Computed properties of Ag4TiSe2S2 (P-421m)

Ag4TiSe2S2 was modelled from Ag4TiS4 (I-42m; itself made from Cu4TiS4 by substitution) by making a 2 + 2 superlattice of S and Se (001) planes (on the ordered crystal's own axes).

How was it computed?
PBEsol: plane-wave DFT (VASP), gave the structure
r2SCANh: hybrid DFT (VASP), at the PBEsol geometry

Computing times, on virtual CPUs of a shared server
Method | k-points | One run
PBEsol (VASP) | 3×3×2 | 4.8 min on 1 CPU
r2SCANh (VASP) | 2×2×1 | 11 min on 2 CPUs
One run is the wall time to compute the 18-atom cell from scratch, at fixed geometry with those k-points, plus any analysis of its bands, orbitals and charges, which differs between methods.

The formation energy's elemental references include the S8 molecule.

What does the calculation predict?
Property | PBEsol | r2SCANh
Band gap (eV) | 1.07 | 2.06
Formation energy (eV/atom) | −0.430 | n/a
Volume per atom (Å³) | 22.24 | n/a
Harmonic-mean electron mass (m_e) | 1.012 | n/a

In PBEsol the gap is indirect; the valence edge is mainly Ag d and Se p; the conduction edge is mainly Ag s, S s and Se s. Local-orbital LDA in the program SIESTA has no result, as it relaxes the crystal to another structure.

What is known of its stability?
At 0 K, the machine-learned potential PET-MAD-S 1.6 finds a vibration that is very soft or unstable.

Where are the atoms?
The crystal is tetragonal (P-421m). Its primitive cell in fractional coordinates:
a, b, c = 5.985, 5.985, 11.177 Å; α, β, γ = 90°, 90°, 90°
Se 0.7616 0.2384 0.1132
Se 0.7384 0.7384 0.3868
Se 0.2616 0.2616 0.3868
Se 0.2384 0.7616 0.1132
S 0.2801 0.7199 0.6352
S 0.2199 0.2199 0.8648
S 0.7801 0.7801 0.8648
S 0.7199 0.2801 0.6352
Ti 0 0 0.9876
Ti 0.5 0.5 0.5124
Ag 0 0.5 0.9777
Ag 0.5 0 0.5223
Ag 0.5 0 0.9777
Ag 0 0.5 0.5223
Ag 0 0 0.2578
Ag 0.5 0.5 0.7897
Ag 0.5 0.5 0.2422
Ag 0 0 0.7103